Relaxed structures: BiSb3Se6

Biaxial strain was applied to a sheet of BiSb3Se6 in its plane. Positive strain is tensile. Only the atoms relaxed in the strained cells.

A sheet of BiSb3Se6, +0.75% biaxial strain in its plane, relaxed in PBEsol (VASP):
10
Lattice="4.0551 0 0 0 7.0345 0 0 0 19.9191" pbc="T T F"
Se 2.028 1.177 6.536
Se 0 4.685 6.555
Sb 0 2.353 8.024
Sb 2.028 5.853 8.109
Se 0 0.004 9.92
Se 2.028 3.519 9.898
Sb 2.028 1.152 11.827
Bi 0 4.7 11.79
Se 0 2.262 13.356
Se 2.028 5.952 13.382

A sheet of BiSb3Se6, +1.5% biaxial strain in its plane, relaxed in PBEsol (VASP):
10
Lattice="4.0853 0 0 0 7.0869 0 0 0 19.9191" pbc="T T F"
Se 2.043 1.193 6.563
Se 0 4.714 6.58
Sb 0 2.373 8.035
Sb 2.043 5.893 8.123
Se 2.043 3.554 9.9
Se 0 7.083 9.918
Sb 2.043 1.158 11.814
Bi 0 4.737 11.778
Se 0 2.273 13.328
Se 2.043 6.002 13.357

A sheet of BiSb3Se6, +2.25% biaxial strain in its plane, relaxed in PBEsol (VASP):
10
Lattice="4.1155 0 0 0 7.1393 0 0 0 19.9191" pbc="T T F"
Se 2.058 1.214 6.591
Se 0 4.738 6.605
Sb 0 2.394 8.043
Sb 2.058 5.929 8.139
Se 2.058 3.595 9.904
Se 0 7.121 9.915
Sb 2.058 1.161 11.803
Bi 0 4.777 11.765
Se 0 2.281 13.298
Se 2.058 6.056 13.332
